Relaxed structures: BaPb2Sn3O9

Biaxial strain was applied to BaPb2Sn3O9 in the (001) plane. Positive strain is tensile. The atoms and the rest of the lattice relaxed, so that the only stress is the imposed one.

BaPb2Sn3O9 (P4/mmm), unstable to distortion according to a learned potential, relaxed in PBE (VASP):
{"group": "P4/mmm", "cell": {"a": 4.148, "c": 12.433}, "sites": [["Ba", "1d", 0.5, 0.5, 0.5], ["O", "1b", 0, 0, 0.5], ["O", "2f", 0, 0.5, 0], ["O", "2g", 0, 0, 0.1654], ["O", "4i", 0, 0.5, 0.3307], ["Pb", "2h", 0.5, 0.5, 0.165], ["Sn", "1a", 0, 0, 0], ["Sn", "2g", 0, 0, 0.3308]]}

BaPb2Sn3O9 (P4/mmm), +1% biaxial strain in the (001) plane, relaxed in PBE (VASP):
{"group": "P4/mmm", "cell": {"a": 4.19, "c": 12.354}, "sites": [["Ba", "1d", 0.5, 0.5, 0.5], ["O", "1b", 0, 0, 0.5], ["O", "2f", 0, 0.5, 0], ["O", "2g", 0, 0, 0.1654], ["O", "4i", 0, 0.5, 0.3306], ["Pb", "2h", 0.5, 0.5, 0.1649], ["Sn", "1a", 0, 0, 0], ["Sn", "2g", 0, 0, 0.3308]]}

BaPb2Sn3O9 (P4/mmm), +2% biaxial strain in the (001) plane, relaxed in PBE (VASP):
{"group": "P4/mmm", "cell": {"a": 4.231, "c": 12.282}, "sites": [["Ba", "1d", 0.5, 0.5, 0.5], ["O", "1b", 0, 0, 0.5], ["O", "2f", 0, 0.5, 0], ["O", "2g", 0, 0, 0.1654], ["O", "4i", 0, 0.5, 0.3306], ["Pb", "2h", 0.5, 0.5, 0.1648], ["Sn", "1a", 0, 0, 0], ["Sn", "2g", 0, 0, 0.3309]]}

BaPb2Sn3O9 (P4/mmm), +3% biaxial strain in the (001) plane, relaxed in PBE (VASP):
{"group": "P4/mmm", "cell": {"a": 4.273, "c": 12.214}, "sites": [["Ba", "1d", 0.5, 0.5, 0.5], ["O", "1b", 0, 0, 0.5], ["O", "2f", 0, 0.5, 0], ["O", "2g", 0, 0, 0.1654], ["O", "4i", 0, 0.5, 0.3306], ["Pb", "2h", 0.5, 0.5, 0.1647], ["Sn", "1a", 0, 0, 0], ["Sn", "2g", 0, 0, 0.3309]]}

BaPb2Sn3O9 (P4/mmm), +3% biaxial strain in the (001) plane, other dimensions held, relaxed in PBE (VASP):
{"group": "P4/mmm", "cell": {"a": 4.273, "c": 12.433}, "sites": [["Ba", "1d", 0.5, 0.5, 0.5], ["O", "1b", 0, 0, 0.5], ["O", "2f", 0, 0.5, 0], ["O", "2g", 0, 0, 0.1653], ["O", "4i", 0, 0.5, 0.3305], ["Pb", "2h", 0.5, 0.5, 0.1648], ["Sn", "1a", 0, 0, 0], ["Sn", "2g", 0, 0, 0.3307]]}
